Relaxed structures: TaGe2

In TaGe2, every Ta atom was replaced by Zr, Mo, Sn or W. Each began in the structure of TaGe2, and the atoms and the lattice relaxed within its symmetry.

TaGe2 (P6222), relaxed in LDA (GPAW):
{"group": "P6_222", "cell": {"a": 4.901, "c": 6.693}, "sites": [["Ge", "6i", 0.1642, 0.3285, 0], ["Ta", "3c", 0, 0.5, "2/3"]]}

TaGe2 (P6222), relaxed in SCAN (VASP):
{"group": "P6_222", "cell": {"a": 4.935, "c": 6.742}, "sites": [["Ge", "6i", 0.1644, 0.3289, 0], ["Ta", "3c", 0, 0.5, "2/3"]]}

TaGe2 (P6222), relaxed in MS1 (VASP):
{"group": "P6_222", "cell": {"a": 4.924, "c": 6.747}, "sites": [["Ge", "6i", 0.1655, 0.331, 0], ["Ta", "3c", 0, 0.5, "2/3"]]}

ZrGe2 (P6222), relaxed in LDA (GPAW):
{"group": "P6_222", "cell": {"a": 5.056, "c": 6.994}, "sites": [["Ge", "6i", 0.1649, 0.3298, 0], ["Zr", "3c", 0, 0.5, "2/3"]]}

ZrGe2 (P6222), relaxed in SCAN (VASP):
{"group": "P6_222", "cell": {"a": 5.123, "c": 7.084}, "sites": [["Ge", "6i", 0.1644, 0.3288, 0], ["Zr", "3c", 0, 0.5, "2/3"]]}

ZrGe2 (P6222), relaxed in MS1 (VASP):
{"group": "P6_222", "cell": {"a": 5.124, "c": 7.074}, "sites": [["Ge", "6i", 0.1616, 0.3231, 0], ["Zr", "3c", 0, 0.5, "2/3"]]}

MoGe2 (P6222), relaxed in LDA (GPAW):
{"group": "P6_222", "cell": {"a": 4.748, "c": 6.696}, "sites": [["Ge", "6i", 0.1667, 0.3334, 0], ["Mo", "3c", 0, 0.5, "2/3"]]}

MoGe2 (P6222), relaxed in MS1 (VASP):
{"group": "P6_222", "cell": {"a": 4.792, "c": 6.753}, "sites": [["Ge", "6i", 0.1667, 0.3334, 0], ["Mo", "3c", 0, 0.5, "2/3"]]}

SnGe2 (P6222), unstable to distortion according to a learned potential, relaxed in r2SCAN (VASP):
{"group": "P6_222", "cell": {"a": 5.36, "c": 7.855}, "sites": [["Ge", "6i", 0.1622, 0.3244, 0], ["Sn", "3c", 0, 0.5, "2/3"]]}

SnGe2 (P6222), unstable to distortion according to a learned potential, relaxed in PBEsol (VASP):
{"group": "P6_222", "cell": {"a": 5.319, "c": 7.775}, "sites": [["Ge", "6i", 0.1627, 0.3255, 0], ["Sn", "3c", 0, 0.5, "2/3"]]}

SnGe2 (P6222), unstable to distortion according to a learned potential, relaxed in LDA (GPAW):
{"group": "P6_222", "cell": {"a": 5.271, "c": 7.709}, "sites": [["Ge", "6i", 0.1631, 0.3263, 0], ["Sn", "3c", 0, 0.5, "2/3"]]}

SnGe2 (P6222), unstable to distortion according to a learned potential, relaxed in SCAN (VASP):
{"group": "P6_222", "cell": {"a": 5.327, "c": 7.826}, "sites": [["Ge", "6i", 0.1633, 0.3267, 0], ["Sn", "3c", 0, 0.5, "2/3"]]}

SnGe2 (P6222), unstable to distortion according to a learned potential, relaxed in MS1 (VASP):
{"group": "P6_222", "cell": {"a": 5.314, "c": 7.759}, "sites": [["Ge", "6i", 0.162, 0.3239, 0], ["Sn", "3c", 0, 0.5, "2/3"]]}

WGe2 (P6222), relaxed in LDA (GPAW):
{"group": "P6_222", "cell": {"a": 4.761, "c": 6.709}, "sites": [["Ge", "6i", 0.1663, 0.3326, 0], ["W", "3c", 0, 0.5, "2/3"]]}

WGe2 (P6222), relaxed in MS1 (VASP):
{"group": "P6_222", "cell": {"a": 4.792, "c": 6.758}, "sites": [["Ge", "6i", 0.1665, 0.3329, 0], ["W", "3c", 0, 0.5, "2/3"]]}

MoGe2 (P6222), held on the lattice of TaGe2, relaxed in r2SCAN (VASP):
{"group": "P6_222", "cell": {"a": 4.968, "c": 6.752}, "sites": [["Ge", "6i", 0.167, 0.3341, 0], ["Mo", "3c", 0, 0.5, "2/3"]]}

MoGe2 (P6222), held on the lattice of TaGe2, relaxed in PBEsol (VASP):
{"group": "P6_222", "cell": {"a": 4.939, "c": 6.742}, "sites": [["Ge", "6i", 0.1672, 0.3345, 0], ["Mo", "3c", 0, 0.5, "2/3"]]}

MoGe2 (P6222), held on the lattice of TaGe2, relaxed in LDA (GPAW):
{"group": "P6_222", "cell": {"a": 4.901, "c": 6.693}, "sites": [["Ge", "6i", 0.1673, 0.3347, 0], ["Mo", "3c", 0, 0.5, "2/3"]]}

MoGe2 (P6222), held on the lattice of TaGe2, relaxed in SCAN (VASP):
{"group": "P6_222", "cell": {"a": 4.934, "c": 6.743}, "sites": [["Ge", "6i", 0.1677, 0.3355, 0], ["Mo", "3c", 0, 0.5, "2/3"]]}

MoGe2 (P6222), held on the lattice of TaGe2, relaxed in MS1 (VASP):
{"group": "P6_222", "cell": {"a": 4.925, "c": 6.746}, "sites": [["Ge", "6i", 0.1669, 0.3338, 0], ["Mo", "3c", 0, 0.5, "2/3"]]}
